Relaxed structures: Pt5Pd2Zn

In Pt5Pd2Zn, every Pt atom was replaced by Ni, Rh or Au. Each began in the structure of Pt5Pd2Zn, and the atoms and the lattice relaxed within its symmetry.

Ni5Pd2Zn (I4/mmm), spin-polarized, relaxed in PBEsol (VASP):
{"group": "I4/mmm", "cell": {"a": 3.673, "c": 13.951}, "sites": [["Ni", "2a", 0, 0, 0], ["Ni", "8g", 0, 0.5, 0.118], ["Pd", "4e", 0, 0, 0.2493], ["Zn", "2b", 0, 0, 0.5]]}

Rh5Pd2Zn (I4/mmm), relaxed in PBEsol (VASP):
{"group": "I4/mmm", "cell": {"a": 3.785, "c": 15.33}, "sites": [["Pd", "4e", 0, 0, 0.2501], ["Rh", "2a", 0, 0, 0], ["Rh", "8g", 0, 0.5, 0.1223], ["Zn", "2b", 0, 0, 0.5]]}

Au5Pd2Zn (I4/mmm), relaxed in PBEsol (VASP):
{"group": "I4/mmm", "cell": {"a": 4.056, "c": 15.499}, "sites": [["Au", "2a", 0, 0, 0], ["Au", "8g", 0, 0.5, 0.1258], ["Pd", "4e", 0, 0, 0.2492], ["Zn", "2b", 0, 0, 0.5]]}

Rh5Pd2Zn (I4/mmm), held on the lattice of Pt5Pd2Zn, relaxed in r2SCAN (VASP):
{"group": "I4/mmm", "cell": {"a": 3.901, "c": 15.731}, "sites": [["Pd", "4e", 0, 0, 0.2496], ["Rh", "2a", 0, 0, 0], ["Rh", "8g", 0, 0.5, 0.1213], ["Zn", "2b", 0, 0, 0.5]]}

Rh5Pd2Zn (I4/mmm), held on the lattice of Pt5Pd2Zn, relaxed in PBEsol (VASP):
{"group": "I4/mmm", "cell": {"a": 3.875, "c": 15.581}, "sites": [["Pd", "4e", 0, 0, 0.25], ["Rh", "2a", 0, 0, 0], ["Rh", "8g", 0, 0.5, 0.1222], ["Zn", "2b", 0, 0, 0.5]]}
